Relaxed structures from a DFT study of Si on O's site in LiNbO3 (R3c)

They can include metastable forms and reference structures, such as a clean host or a free molecule. Learned potentials proposed many of the starting structures, and made any amorphous part.

A periodic cell (Li38Nb38O113Si, charge +5, atomic moments summing to 0.9 μB), relaxed in r2SCAN:
190
Lattice="7.7065 10.3818 4.6279 12.8441 -1.4831 -4.6279 -5.1376 11.8649 -4.6279" pbc="T T T"
O 8.52 8.834 -7.766
O 6.244 10.595 -7.63
O 8.727 11.774 -7.441
Li 7.695 13.428 -7.241
Li 10.41 8.834 -7.031
Li 5.096 8.909 -6.943
Nb 7.802 10.062 -6.604
Si 10.191 11.882 -6.403
Nb 10.293 14.927 -6.331
Nb 10.253 5.972 -6.237
Nb 2.583 10.367 -6.249
O 11.744 11.875 -5.452
O 6.908 14.375 -5.46
O 12.133 3.05 -5.365
O 9.288 4.585 -5.357
O 6.828 5.756 -5.365
O 4.493 7.527 -5.368
O 9.563 7.569 -5.422
O 11.818 9.03 -5.379
O 4.277 10.214 -5.393
O 9.43 10.553 -5.446
O 1.901 11.919 -5.356
O 9.415 13.174 -5.411
O 4.16 13.442 -5.35
O 11.914 14.623 -5.368
O 11.795 17.871 -5.391
O 11.916 5.789 -5.347
O 1.569 9.046 -5.337
O 6.805 9.117 -5.34
O -0.929 10.24 -5.349
O 9.527 16.297 -5.309
Li 0.062 11.826 -4.72
Li 10.259 2.969 -4.642
Li 2.591 7.447 -4.619
Li 7.709 7.424 -4.604
Li 12.853 7.434 -4.634
Li 12.743 16.283 -4.648
Li 7.678 16.366 -4.638
Li 4.927 11.851 -4.486
Li 10.264 11.851 -4.104
Nb 15.339 17.562 -4.09
Nb 10.217 0.041 -4.015
Nb -0.023 8.885 -3.956
Nb 7.751 4.458 -3.939
Nb 12.822 4.495 -3.931
Nb 5.139 8.928 -3.922
Nb 10.302 8.891 -3.919
Nb 2.501 13.331 -3.949
Nb 12.805 13.392 -3.922
Nb 7.814 13.454 -3.873
Nb 10.273 17.792 -3.907
O 10.949 1.548 -3.11
O 13.853 3.117 -3.075
O 13.525 6.018 -3.054
O 6.144 7.562 -3.072
O -1.69 8.69 -3.068
O 8.599 8.738 -3.072
O 13.712 8.723 -3.053
O 16.075 10.449 -3.071
O 0.549 10.526 -3.058
O 5.823 10.498 -3.093
O 3.539 12.011 -3.053
O 13.79 11.988 -3.073
O 6.111 13.135 -3.14
O 16.288 13.168 -3.074
O 3.256 14.868 -3.059
O 0.984 16.404 -3.082
O 6.174 16.392 -3.081
O 11.294 16.441 -3.052
O 16.389 16.39 -3.06
O 3.455 17.573 -3.059
O 8.619 -0.186 -3.047
O 5.813 1.526 -3.03
O 3.566 3.121 -3.049
O 8.724 3.084 -3.032
O 6.049 4.306 -3.049
O 11.194 4.262 -3.007
O 3.249 6.046 -3.042
O 8.406 5.996 -3.05
O 0.984 7.589 -3.045
O 11.237 7.55 -3.041
O 3.472 8.762 -3.049
O 10.933 10.432 -2.999
O 8.683 11.987 -3.021
O 0.833 13.191 -3.043
O 11.164 13.171 -2.99
O 8.484 14.914 -3.006
O 13.516 14.875 -3.049
O 8.595 17.618 -3.034
O 13.756 17.648 -3.042
O 10.962 19.328 -3.035
O -1.848 12.171 -2.867
O -2.025 14.651 -2.846
Li 5.144 5.986 -2.375
Li 5.182 14.8 -2.363
Li -0.064 14.852 -2.389
Li 7.733 19.287 -2.363
Li 7.701 1.477 -2.322
Li 10.278 5.907 -2.287
Li -0.003 5.978 -2.305
Li 15.4 5.962 -2.337
Li 2.572 10.394 -2.316
Li 7.693 10.401 -2.344
Li 12.814 10.37 -2.31
Li 15.41 14.801 -2.274
Li 10.353 14.86 -2.244
Nb 5.204 3.042 -1.704
Nb 15.356 11.86 -1.653
Nb 2.556 16.183 -1.684
Nb 5.153 20.647 -1.698
Nb 10.286 2.893 -1.634
Nb 12.856 7.418 -1.595
Nb 17.95 7.36 -1.627
Nb 2.57 7.457 -1.609
Nb 7.726 7.451 -1.639
Nb 0.007 11.839 -1.645
Nb 5.138 11.867 -1.608
Nb 7.699 16.361 -1.583
Nb 12.859 16.352 -1.595
Nb 10.263 11.87 -1.52
O 6.843 2.781 -0.757
O 6.703 6.057 -0.759
O 1.875 9.029 -0.772
O 17.076 11.66 -0.761
O 4.473 13.44 -0.788
O 1.491 14.884 -0.786
O 1.803 17.764 -0.766
O 4.103 19.349 -0.768
O 4.212 1.586 -0.725
O 1.634 2.897 -0.718
O 9.656 4.441 -0.72
O 4.415 4.493 -0.723
O 1.544 6.115 -0.749
O 11.841 6.059 -0.742
O 9.367 7.205 -0.724
O 14.523 7.212 -0.723
O 4.224 7.25 -0.716
O 17.323 8.914 -0.697
O 7.012 8.961 -0.744
O 12.163 8.957 -0.732
O 4.125 10.536 -0.736
O 9.284 10.497 -0.683
O 14.411 10.501 -0.742
O 19.577 10.515 -0.742
O 6.805 11.689 -0.732
O 11.938 11.702 -0.676
O 1.605 11.757 -0.703
O 9.581 13.416 -0.676
O 14.744 13.405 -0.739
O 6.712 14.979 -0.745
O 11.847 15 -0.723
O 4.203 16.146 -0.735
O 9.373 16.172 -0.714
O 6.99 17.899 -0.733
O 1.642 20.518 -0.746
Li 7.74 4.44 -0.069
Li 2.521 4.567 -0.086
Li 5.12 8.905 -0.008
Li 10.279 8.88 -0.036
Li 15.405 8.876 -0.008
Li 2.58 13.346 -0.004
Li 7.685 13.356 -0.037
Li 12.842 13.376 -0.044
Li 5.131 17.802 0.01
Nb 2.548 1.481 0.178
Nb 5.196 5.908 0.62
Nb 10.264 5.872 0.684
Nb 2.546 10.373 0.711
Nb 7.669 10.372 0.706
Nb 12.862 10.361 0.709
Nb 5.098 14.884 0.672
Nb 10.271 14.884 0.72
O 3.463 5.674 1.585
O 5.784 7.447 1.572
O 10.964 7.428 1.585
O 3.536 9.018 1.581
O 8.668 9.008 1.577
O 13.865 9.004 1.584
O 6.005 10.186 1.6
O 11.172 10.166 1.575
O 8.358 11.921 1.585
O 6.101 13.475 1.558
O 8.596 14.684 1.598
O 5.804 16.382 1.587
Li 10.272 11.856 1.78
Li 7.69 7.391 2.207
Li 5.088 11.85 2.23
Nb 7.58 13.406 2.926
O 9.5 10.394 3.844
Li 7.606 10.321 4.203

A periodic cell (Li16Nb16O47Si), relaxed in r2SCAN:
80
Lattice="-5.1376 -8.8986 0 -10.2753 0 0 -5.1376 -2.9662 -9.2559" pbc="T T T"
Li -20.513 -11.816 -9.244
Li -17.945 -7.421 -9.187
Li -10.345 -2.987 -9.25
Nb -12.953 -10.518 -8.679
Nb -17.893 -10.377 -8.573
Nb -15.445 -5.881 -8.534
Nb -10.263 -5.909 -8.513
Li -10.151 -8.903 -8.278
O -9.325 -10.583 -7.782
O -14.565 -10.574 -7.684
O -14.42 -7.348 -7.668
O -11.83 -2.875 -7.664
O -6.749 -2.799 -7.673
O -17.285 -8.82 -7.619
O -9.28 -7.318 -7.625
O -11.934 -6.162 -7.59
O -6.8 -6.08 -7.625
O -14.743 -4.395 -7.604
O -9.565 -4.395 -7.631
O -12.056 -9.04 -7.481
Li -15.437 -8.92 -6.922
Li -12.851 -4.372 -6.895
Li -7.671 -4.436 -6.876
Nb -13.031 -7.315 -6.275
Nb -5.118 -2.85 -6.265
Nb -7.752 -7.453 -6.202
Nb -10.288 -2.965 -6.207
Si -11.29 -9.557 -6.036
O -11.259 -7.944 -5.422
O -11.263 -4.361 -5.353
O -16.1 -10.315 -5.331
O -13.819 -8.812 -5.347
O -16.273 -7.582 -5.327
O -13.585 -5.853 -5.291
O -8.401 -5.856 -5.345
O -6.188 -4.206 -5.268
O -13.646 -3.121 -5.295
O -8.642 -3.127 -5.311
O -8.574 -8.724 -5.129
Li -5.21 -5.857 -4.668
Li -12.826 -1.491 -4.632
Li -10.246 -5.897 -4.537
Li -7.91 -1.559 -4.375
Nb -7.673 -4.455 -3.957
Nb -15.444 -8.864 -3.928
Nb -12.858 -4.356 -3.933
Nb -10.206 -8.991 -3.747
O -9.603 -7.275 -3.063
O -11.855 -5.78 -3.06
O -6.801 -9.067 -2.982
O -14.687 -7.353 -3.023
O -6.707 -5.827 -3.028
O -9.391 -4.586 -3.029
O -4.245 -4.595 -3.012
O -12.07 -2.882 -2.988
O -7.06 -2.895 -3
O -4.142 -1.545 -2.997
O -9.295 -1.329 -3.003
O -11.937 -9.093 -2.925
Li -7.73 -7.389 -2.392
Li -12.784 -7.409 -2.338
Li -10.211 -2.958 -2.299
Li -5.21 -3.015 -2.265
Nb -10.261 -5.866 -1.656
Nb -5.119 -5.942 -1.69
Nb -2.543 -1.567 -1.61
Nb -7.721 -1.473 -1.577
O -8.451 -8.881 -0.771
O -13.518 -8.828 -0.721
O -11.267 -7.259 -0.739
O -6.115 -7.25 -0.683
O -8.591 -6.074 -0.708
O -10.972 -4.36 -0.701
O -3.527 -2.867 -0.653
O -8.713 -2.839 -0.682
O -6.034 -1.714 -0.662
O -11.169 -1.627 -0.665
O -13.79 -6.078 -0.649
O -5.788 -4.455 -0.635
Li -7.714 -4.419 -0.112

A periodic cell (Li38Nb38O113Si), relaxed in r2SCAN:
190
Lattice="7.7065 10.3818 4.6279 12.8441 -1.4831 -4.6279 -5.1376 11.8649 -4.6279" pbc="T T T"
O 8.655 11.623 -7.802
O 6.094 10.53 -7.694
O 8.358 8.962 -7.609
Li 5.16 8.914 -6.897
Li 10.253 8.926 -6.9
Nb 7.699 10.52 -6.266
Nb 10.264 5.953 -6.243
Nb 2.553 10.364 -6.234
Nb 10.245 14.774 -6.21
Si 6.681 12.703 -6.071
O 6.705 14.326 -5.47
O 9.266 4.567 -5.375
O 6.802 5.767 -5.36
O 4.44 7.453 -5.351
O 1.555 8.999 -5.367
O 11.874 9.005 -5.354
O -0.884 10.206 -5.35
O 1.88 11.923 -5.369
O 12.182 11.904 -5.352
O 4.121 13.467 -5.392
O 11.984 14.632 -5.372
O 9.591 16.372 -5.379
O 11.866 17.897 -5.365
O 12.174 2.94 -5.298
O 11.933 5.72 -5.346
O 9.591 7.464 -5.34
O 6.64 9.103 -5.304
O 4.183 10.185 -5.318
O 9.444 10.231 -5.288
O 9.397 13.524 -5.143
Li 10.259 3.005 -4.759
Li 7.692 7.502 -4.663
Li 2.568 7.424 -4.61
Li 12.812 7.421 -4.597
Li 0.03 11.837 -4.611
Li 10.315 11.847 -4.603
Li 7.73 16.283 -4.592
Li 12.844 16.288 -4.632
Li 4.931 11.772 -4.419
Nb 10.16 -0.169 -4.077
Nb 7.657 4.523 -4.003
Nb 10.239 8.983 -3.96
Nb -2.484 13.333 -3.951
Nb 10.234 17.806 -3.952
Nb 12.882 4.46 -3.944
Nb -0.006 8.876 -3.928
Nb 5.197 8.88 -3.932
Nb 2.564 13.358 -3.921
Nb 12.824 13.353 -3.931
Nb 15.419 17.835 -3.89
Nb 7.739 13.225 -3.784
Li 12.95 1.455 -3.686
O 8.556 -0.2 -3.072
O 3.553 3.075 -3.051
O 8.681 3.054 -3.103
O 13.854 3.057 -3.053
O 6.023 4.273 -3.06
O 11.313 7.559 -3.06
O 0.694 10.422 -3.05
O 13.855 11.991 -3.054
O 0.888 13.175 -3.053
O 3.252 14.898 -3.052
O 8.34 14.948 -3.083
O 6.108 16.423 -3.059
O 11.258 16.431 -3.052
O 8.585 17.631 -3.052
O 10.953 19.331 -3.06
O 5.833 1.541 -3.037
O 11.181 4.218 -3.027
O 3.248 5.955 -3.041
O 8.415 5.958 -3.032
O 13.532 5.971 -3.037
O 0.984 7.519 -3.047
O 6.148 7.506 -3.029
O -1.685 8.717 -3.037
O 3.45 8.681 -3.047
O 8.607 8.693 -3.033
O 13.764 8.716 -3.02
O 5.784 10.437 -3.009
O 11.018 10.436 -2.986
O 16.104 10.432 -3.031
O 8.68 11.825 -2.997
O -1.552 11.962 -3.038
O 3.539 11.998 -3.025
O 11.17 13.146 -3.024
O 16.311 13.183 -3.022
O -1.865 14.899 -3.034
O 13.527 14.884 -3.049
O 1.004 16.435 -3.043
O 16.407 16.433 -3.042
O 3.476 17.632 -3.024
O 13.729 17.623 -3.035
O 11.043 1.346 -2.889
O 6.008 13.159 -2.928
Li 10.323 6.01 -2.35
Li 10.24 14.817 -2.353
Li 7.688 1.433 -2.314
Li 0.016 5.949 -2.312
Li 5.133 5.94 -2.295
Li 15.39 5.917 -2.286
Li 7.671 10.305 -2.27
Li 2.59 10.363 -2.323
Li 12.877 10.381 -2.312
Li -0.001 14.839 -2.281
Li 5.126 14.826 -2.31
Li 15.407 14.834 -2.347
Li 7.713 19.26 -2.278
Nb 10.067 3.086 -1.712
Nb 18.012 7.312 -1.67
Nb 12.789 16.324 -1.653
Nb 5.157 2.971 -1.633
Nb 2.585 7.448 -1.63
Nb 7.721 7.389 -1.599
Nb 12.787 7.424 -1.632
Nb 0.018 11.841 -1.604
Nb 10.307 11.822 -1.578
Nb 5.139 11.881 -1.562
Nb 15.399 11.867 -1.614
Nb 2.559 16.318 -1.593
Nb 7.713 16.284 -1.623
Nb 5.15 20.756 -1.599
O 1.913 0.069 -0.776
O 4.159 1.597 -0.763
O 14.506 7.206 -0.751
O 17.257 8.909 -0.795
O 9.579 13.386 -0.756
O 1.618 2.799 -0.692
O 6.812 2.811 -0.733
O 4.456 4.508 -0.733
O 9.539 4.534 -0.701
O 6.734 6.033 -0.729
O 11.833 6.025 -0.745
O 1.56 6.054 -0.747
O 4.254 7.223 -0.736
O 9.401 7.24 -0.724
O 1.868 8.94 -0.715
O 7.035 8.946 -0.73
O 12.161 8.956 -0.713
O 4.133 10.48 -0.725
O 9.314 10.474 -0.686
O 14.418 10.499 -0.731
O 19.57 10.541 -0.711
O 1.69 11.677 -0.723
O 6.812 11.665 -0.693
O 11.973 11.7 -0.697
O 17.091 11.712 -0.718
O 4.409 13.394 -0.684
O 14.709 13.404 -0.738
O 1.597 14.943 -0.722
O 6.706 14.941 -0.73
O 11.849 14.939 -0.739
O 4.255 16.133 -0.728
O 9.387 16.13 -0.746
O 7.015 17.849 -0.737
O 1.885 17.853 -0.726
O 4.141 19.414 -0.702
O 1.676 20.591 -0.722
Li 0.045 0.016 -0.003
Li 2.571 4.459 0.005
Li 15.33 8.842 -0.024
Li 5.132 8.893 -0.034
Li 10.289 8.895 0.021
Li 2.547 13.341 0.025
Li 7.703 13.338 -0.048
Li 12.847 13.34 0.001
Li 5.136 17.798 0.002
Li 7.668 4.466 0.086
Nb 5.11 5.902 0.696
Nb 10.289 5.955 0.732
Nb 7.715 10.34 0.712
Nb 2.582 10.371 0.71
Nb 12.849 10.371 0.717
Nb 10.288 14.824 0.681
Nb 5.123 14.85 0.697
O 3.479 5.779 1.59
O 5.856 7.467 1.567
O 10.989 7.482 1.592
O 3.574 8.99 1.565
O 8.702 8.982 1.594
O 13.818 8.993 1.577
O 6.042 10.202 1.592
O 11.171 10.198 1.58
O 8.419 11.897 1.574
O 6.118 13.448 1.554
O 8.584 14.659 1.55
O 5.835 16.357 1.598
Li 5.132 11.858 2.237
Li 7.734 7.389 2.347
Li 10.295 11.834 2.307
Nb 7.71 13.339 2.904

A periodic cell (Li16Nb16O47Si, charge +2), relaxed in r2SCAN:
80
Lattice="-5.1376 -8.8986 0 -10.2753 0 0 -5.1376 -2.9662 -9.2559" pbc="T T T"
Li -12.855 -7.395 -9.212
Li -7.699 -7.424 -9.221
Li -10.256 -2.986 -9.249
Nb -17.853 -10.4 -8.609
Nb -12.893 -10.344 -8.576
Nb -15.361 -5.89 -8.514
Nb -10.259 -5.921 -8.533
Li -10.288 -8.875 -8.036
O -14.237 -4.406 -7.852
O -17.288 -8.892 -7.651
O -9.611 -4.38 -7.65
O -6.796 -2.939 -7.691
O -11.79 -2.833 -7.659
O -14.518 -10.55 -7.645
O -12.166 -8.863 -7.631
O -14.431 -7.26 -7.584
O -9.291 -7.308 -7.636
O -11.909 -6.162 -7.622
O -6.868 -6.184 -7.602
O -9.35 -10.475 -7.477
Li -15.393 -8.876 -6.903
Li -7.883 -4.558 -6.882
Li -12.611 -4.471 -6.937
Nb -5.293 -3.589 -6.709
Nb -7.651 -7.353 -6.28
Nb -12.807 -7.407 -6.2
Nb -10.242 -2.945 -6.206
Si -9.422 -10.35 -5.781
O -8.503 -9.016 -5.365
O -8.548 -3.183 -5.367
O -13.806 -2.935 -5.387
O -16.025 -10.313 -5.308
O -13.798 -8.776 -5.315
O -16.304 -7.607 -5.313
O -11.167 -7.629 -5.262
O -8.452 -5.923 -5.298
O -13.51 -5.819 -5.349
O -6.128 -4.536 -5.317
O -11.291 -4.285 -5.348
Li -15.381 -5.998 -4.569
Li -10.296 -5.917 -4.632
Li -7.816 -1.522 -4.504
Li -12.534 -1.477 -4.352
Nb -15.368 -8.865 -3.914
Nb -7.71 -4.483 -3.905
Nb -12.87 -4.41 -3.938
Nb -10.306 -8.825 -3.8
O -11.991 -9.132 -3.067
O -7.032 -2.915 -3.06
O -6.736 -9.087 -2.959
O -14.7 -7.335 -2.998
O -9.524 -7.28 -3.032
O -6.746 -5.83 -2.979
O -11.883 -5.745 -3.011
O -9.406 -4.586 -3.02
O -4.271 -4.599 -3.037
O -12.177 -2.88 -3.032
O -9.28 -1.345 -2.99
O -4.156 -1.327 -2.969
Li -12.833 -7.417 -2.313
Li -7.694 -7.44 -2.301
Li -10.286 -2.926 -2.297
Li -5.144 -2.929 -2.318
Nb -5.139 -5.879 -1.64
Nb -10.266 -5.84 -1.625
Nb -7.708 -1.529 -1.569
Nb -2.596 -1.498 -1.558
O -11.288 -7.275 -0.759
O -8.686 -2.906 -0.752
Li -15.424 -8.875 -0.703
O -13.508 -8.83 -0.744
O -8.397 -8.821 -0.724
O -6.114 -7.237 -0.661
O -8.624 -6.103 -0.669
O -10.948 -4.382 -0.66
O -5.828 -4.409 -0.658
O -3.546 -2.879 -0.689
O -11.172 -1.672 -0.685
O -6.016 -1.68 -0.714
O -13.82 -6.108 -0.612

A periodic cell (Li38Nb38O113Si, charge +2), relaxed in r2SCAN:
190
Lattice="7.7065 10.3818 4.6279 12.8441 -1.4831 -4.6279 -5.1376 11.8649 -4.6279" pbc="T T T"
O 8.855 8.945 -7.864
O 6.048 10.404 -7.722
O 8.635 11.802 -7.492
Li 10.494 8.884 -6.956
Li 4.931 8.765 -6.914
Nb 7.526 9.773 -6.704
Nb 10.342 14.872 -6.301
Nb 10.253 5.962 -6.238
Nb 2.558 10.368 -6.226
Si 8.551 11.915 -5.805
O 9.569 7.554 -5.396
O 11.82 9.063 -5.374
O 4.26 10.164 -5.383
O 9.306 10.456 -5.406
O 1.902 11.909 -5.351
O 12.234 11.929 -5.357
O 9.509 13.236 -5.409
O 11.828 17.89 -5.354
O 12.171 2.988 -5.3
O 9.278 4.592 -5.334
O 6.807 5.732 -5.313
O 11.92 5.759 -5.326
O 4.399 7.462 -5.32
O 6.72 8.819 -5.319
O 1.583 9 -5.347
O -0.875 10.201 -5.341
O 4.161 13.436 -5.349
O 6.84 14.591 -5.303
O 11.961 14.658 -5.343
O 9.579 16.312 -5.35
Li 10.269 2.987 -4.625
Li 2.562 7.401 -4.588
Li 12.826 7.446 -4.624
Li 0.052 11.836 -4.62
Li 7.703 16.307 -4.624
Li 12.852 16.328 -4.564
Li 7.718 7.336 -4.537
Li 4.976 11.798 -4.516
Li 10.588 11.834 -4.397
Nb 10.209 0.03 -3.992
Nb -2.438 13.329 -4.01
Nb 7.735 4.423 -3.903
Nb 12.844 4.483 -3.912
Nb 0.028 8.875 -3.917
Nb 5.127 8.861 -3.898
Nb 10.25 8.906 -3.937
Nb 2.589 13.353 -3.905
Nb 12.886 13.367 -3.904
Nb 10.248 17.753 -3.899
Nb 15.414 17.852 -3.901
Nb 7.642 13.4 -3.804
Li 12.837 1.517 -3.499
O 5.812 10.443 -3.081
O 10.941 10.446 -3.054
O 5.953 13.137 -3.066
O -1.856 14.868 -3.079
O 8.481 14.927 -3.058
O 10.912 19.322 -3.059
O 8.6 -0.191 -3.045
O 5.833 1.539 -3.035
O 10.97 1.495 -3.04
O 3.559 3.072 -3.017
O 8.72 3.066 -3.027
O 13.85 3.094 -3.047
O 11.181 4.244 -3.014
O 6.032 4.266 -3.025
O 3.26 5.978 -3.007
O 8.39 5.98 -3.026
O 13.522 6.012 -3.035
O 1.013 7.521 -3.032
O 6.105 7.516 -2.985
O 11.232 7.578 -3.048
O -1.643 8.678 -3.032
O 3.458 8.715 -3.011
O 8.579 8.716 -3.043
O 13.725 8.722 -3.036
O 0.692 10.423 -3.029
O 16.11 10.418 -3.033
O -1.53 12.001 -3.048
O 3.55 11.955 -3.035
O 8.664 12.005 -2.998
O 13.859 11.962 -3.035
O 11.204 13.137 -3.034
O 0.903 13.161 -3.045
O 16.313 13.16 -3.035
O 3.257 14.878 -3.024
O 13.553 14.86 -2.992
O 0.997 16.422 -3.015
O 6.131 16.409 -3.041
O 11.237 16.41 -3.027
O 16.378 16.471 -3.001
O 3.459 17.604 -3.042
O 8.564 17.622 -3.045
O 13.646 17.554 -3.017
Li 7.716 1.468 -2.284
Li 0.004 5.948 -2.306
Li 5.134 5.93 -2.29
Li 10.276 5.918 -2.285
Li 15.402 5.944 -2.304
Li 2.568 10.359 -2.292
Li 7.691 10.382 -2.345
Li 12.823 10.379 -2.302
Li 0.033 14.81 -2.283
Li 5.116 14.829 -2.274
Li 10.314 14.81 -2.292
Li 15.429 14.839 -2.281
Li 7.705 19.275 -2.306
Nb 0.008 3.008 -1.699
Nb 10.323 2.926 -1.588
Nb 5.185 2.999 -1.634
Nb 2.573 7.412 -1.581
Nb 7.716 7.415 -1.597
Nb 12.841 7.421 -1.588
Nb 17.946 7.38 -1.604
Nb 5.111 11.829 -1.574
Nb 15.378 11.849 -1.619
Nb 0.052 11.872 -1.604
Nb 10.263 11.859 -1.579
Nb 2.573 16.345 -1.576
Nb 7.719 16.311 -1.59
Nb 12.877 16.349 -1.602
Nb 5.165 20.727 -1.598
O 1.91 0.085 -0.763
O 4.148 19.382 -0.763
O 4.164 1.595 -0.734
O 1.603 2.779 -0.653
O 6.828 2.779 -0.719
O 4.463 4.491 -0.713
O 9.622 4.466 -0.714
O 6.727 6.031 -0.705
O 1.561 6.052 -0.719
O 11.835 6.051 -0.737
O 4.242 7.217 -0.696
O 9.375 7.223 -0.715
O 14.508 7.208 -0.734
O 7.006 8.94 -0.716
O 17.284 8.941 -0.748
O 1.878 8.951 -0.711
O 12.16 8.958 -0.719
O 4.151 10.458 -0.708
O 9.286 10.474 -0.724
O 14.431 10.485 -0.721
O 19.578 10.548 -0.7
O 1.714 11.67 -0.718
O 6.806 11.677 -0.736
O 11.951 11.674 -0.723
O 17.095 11.674 -0.73
O 4.451 13.385 -0.723
O 9.582 13.391 -0.707
O 14.749 13.388 -0.707
O 6.712 14.936 -0.743
O 11.824 14.943 -0.723
O 1.599 14.957 -0.709
O 4.26 16.137 -0.714
O 9.372 16.142 -0.695
O 1.889 17.859 -0.685
O 7.025 17.85 -0.722
O 1.666 20.57 -0.721
Li 7.745 4.429 0.029
Li 2.563 4.454 -0.024
Li 5.13 8.871 0.028
Li 10.284 8.885 0.024
Li 15.391 8.854 0.02
Li 2.586 13.341 0.014
Li 7.701 13.348 -0.016
Li 12.841 13.346 -0.015
Li 5.136 17.813 0.011
Nb 5.198 5.92 0.695
Nb 10.283 5.905 0.718
Nb 2.561 10.369 0.728
Nb 7.701 10.357 0.686
Nb 12.844 10.38 0.721
Nb 5.129 14.845 0.707
Nb 10.336 14.836 0.694
O 3.478 5.725 1.603
O 5.83 7.457 1.597
O 10.956 7.466 1.59
O 3.569 8.995 1.59
O 8.687 9.032 1.616
O 13.837 9.016 1.599
O 6.052 10.192 1.624
O 11.174 10.192 1.585
O 8.386 11.889 1.603
O 6.126 13.457 1.568
O 8.606 14.649 1.581
O 5.804 16.367 1.622
Li 7.726 7.413 2.342
Li 10.283 11.829 2.268
Li 5.14 11.851 2.287
Li 7.706 10.397 3.907

A periodic cell (Li16Nb16O47Si, charge +2), relaxed in r2SCAN:
80
Lattice="-5.1376 -8.8986 0 -10.2753 0 0 -5.1376 -2.9662 -9.2559" pbc="T T T"
Li -10.326 -2.974 -9.219
Nb -12.871 -10.559 -8.584
Nb -15.421 -6.062 -8.589
Nb -10.263 -5.88 -8.557
Nb -17.918 -10.329 -8.549
Li -10.193 -8.718 -8.413
O -14.6 -4.428 -7.817
O -14.341 -7.35 -7.688
O -9.235 -7.254 -7.685
O -11.926 -6.222 -7.654
O -14.493 -10.552 -7.615
O -17.279 -8.82 -7.642
O -6.742 -6.053 -7.595
O -9.625 -4.359 -7.637
O -6.691 -2.923 -7.637
O -11.875 -2.822 -7.623
O -9.44 -10.322 -7.459
O -11.79 -9.145 -7.288
Li -12.724 -4.51 -7.017
Li -15.371 -8.881 -6.897
Li -7.781 -4.488 -6.886
Si -10.632 -9.868 -6.289
Nb -5.04 -3.407 -6.306
Nb -12.844 -7.362 -6.154
Nb -7.739 -7.392 -6.206
Nb -10.303 -2.952 -6.193
O -16.12 -10.32 -5.317
O -13.842 -8.777 -5.339
O -16.307 -7.601 -5.335
O -13.597 -5.837 -5.338
O -8.427 -5.849 -5.339
O -6.165 -4.452 -5.252
O -11.303 -4.331 -5.34
O -13.747 -3.118 -5.304
O -8.62 -3.143 -5.305
O -8.648 -8.723 -5.245
O -11.245 -7.471 -5.19
Li -15.436 -6.017 -4.6
Li -10.269 -5.887 -4.588
Li -2.612 -1.49 -4.625
Li -7.898 -1.475 -4.469
Nb -15.456 -8.889 -3.932
Nb -10.271 -8.866 -3.861
Nb -12.837 -4.457 -3.891
Nb -7.746 -4.425 -3.891
O -11.986 -9.129 -3.063
O -4.167 -1.401 -3.061
O -6.83 -9.064 -2.99
O -14.729 -7.347 -3.04
O -9.563 -7.283 -2.97
O -11.887 -5.795 -2.968
O -6.78 -5.83 -2.983
O -9.412 -4.611 -2.979
O -4.267 -4.615 -3.012
O -12.147 -2.912 -3.018
O -7.032 -2.905 -3.021
O -9.303 -1.337 -3.023
Li -12.848 -7.426 -2.319
Li -7.698 -7.428 -2.312
Li -10.269 -2.934 -2.301
Li -5.152 -2.949 -2.33
Nb -5.176 -5.936 -1.721
Nb -10.204 -5.945 -1.588
Nb -7.74 -1.457 -1.582
Nb -2.564 -1.536 -1.642
O -8.716 -2.861 -0.773
O -8.405 -8.883 -0.666
O -13.548 -8.824 -0.671
O -11.303 -7.281 -0.672
O -6.14 -7.259 -0.651
O -10.991 -4.408 -0.687
O -3.596 -2.853 -0.733
O -11.2 -1.705 -0.727
O -6.061 -1.668 -0.685
O -13.855 -6.124 -0.614
O -8.597 -6.089 -0.589
O -5.804 -4.471 -0.627
Li -10.294 -0.067 -0.103
Li -7.705 -4.37 -0.044
Li -2.617 -4.446 -0.036
